Relaxed structures: Li3Ag

In Li3Ag, every Ag atom was replaced by Mg, Ga, Cd or Au. Each began in the structure of Li3Ag, and the atoms and the lattice relaxed within its symmetry.

Li3Ag (Fm-3m), relaxed in LDA (VASP):
{"group": "Fm-3m", "cell": {"a": 6.233}, "sites": [["Ag", "4a", 0, 0, 0], ["Li", "4b", 0, 0, 0.5], ["Li", "8c", 0.25, 0.25, 0.25]]}

Li3Mg (Fm-3m), relaxed in LDA (VASP):
{"group": "Fm-3m", "cell": {"a": 6.711}, "sites": [["Li", "4b", 0, 0, 0.5], ["Li", "8c", 0.25, 0.25, 0.25], ["Mg", "4a", 0, 0, 0]]}

Li3Cd (Fm-3m), relaxed in LDA (VASP):
{"group": "Fm-3m", "cell": {"a": 6.421}, "sites": [["Cd", "4a", 0, 0, 0], ["Li", "4b", 0, 0, 0.5], ["Li", "8c", 0.25, 0.25, 0.25]]}

Li3Au (Fm-3m), relaxed in LDA (VASP):
{"group": "Fm-3m", "cell": {"a": 6.101}, "sites": [["Au", "4a", 0, 0, 0], ["Li", "4b", 0, 0, 0.5], ["Li", "8c", 0.25, 0.25, 0.25]]}

Li3Ga (Fm-3m), held on the lattice of Li3Ag, relaxed in LDA (VASP):
{"group": "Fm-3m", "cell": {"a": 6.233}, "sites": [["Ga", "4a", 0, 0, 0], ["Li", "4b", 0, 0, 0.5], ["Li", "8c", 0.25, 0.25, 0.25]]}
